Relaxed structures: RuP4

The amount of Si in RuP4 was varied, by putting it in place of one P atom (site 5 of 6) in cells of 30 and 15 atoms. In each cell the atoms and the lattice relaxed.

Si substituting for P (site 5 of 6) in RuP4 (P-1), 4.17% Si, relaxed in LDA (Quantum ESPRESSO):
30
Lattice="3.3816 7.0311 -0.0046 1.3593 -4.2708 -6.9404 -4.5864 2.7523 -6.9094" pbc="T T T"
P -0.46 3.788 -12.381
P -1.649 -0.967 -12.257
P -1.578 4.909 -10.83
P -2.537 0.236 -10.687
P -0.597 1.022 -10.06
P 1.815 3.343 -9.982
Ru 0.64 -0.736 -9.197
Ru -0.641 6.237 -9.193
P -1.508 2.235 -8.534
P 0.705 4.458 -8.424
P 1.412 1.034 -7.799
Si -3.313 1.054 -7.801
P -0.975 -1.395 -7.617
P -2.249 5.611 -7.622
Ru 0.093 2.763 -6.924
Ru 4.709 2.791 -6.928
P 2.416 -0.12 -6.247
P 1.134 6.903 -6.236
P -1.251 4.476 -6.052
P 3.4 4.505 -6.056
P -0.548 1.041 -5.436
P 1.67 3.309 -5.335
Ru 0.791 -0.774 -4.661
Ru -0.477 6.242 -4.651
P -1.653 2.162 -3.879
P 0.765 4.501 -3.784
P 1.737 0.606 -3.054
P 2.711 5.262 -3.124
P 1.803 6.484 -1.596
P 0.616 1.712 -1.488

Si substituting for P (site 5 of 6) in RuP4 (P-1), 8.33% Si, relaxed in LDA (Quantum ESPRESSO):
15
Lattice="4.6511 0.0037 -0.0424 -1.2793 7.0806 0.0315 -0.1132 -2.7659 6.9108" pbc="T T T"
Ru 4.636 0.042 -0.021
P 1.047 4.158 0.682
P 3.316 1.742 0.858
P 2.742 5.365 1.461
P 1.567 0.571 1.589
Ru -0.579 3.513 2.275
P 2.905 -0.593 2.989
P 0.675 1.766 3.165
P 2.62 2.551 3.791
P 0.366 4.91 3.875
Ru 3.85 0.747 4.636
P 1.698 3.785 5.297
P 0.516 -1.074 5.416
Si -0.121 2.627 6.039
P 2.223 0.124 6.205
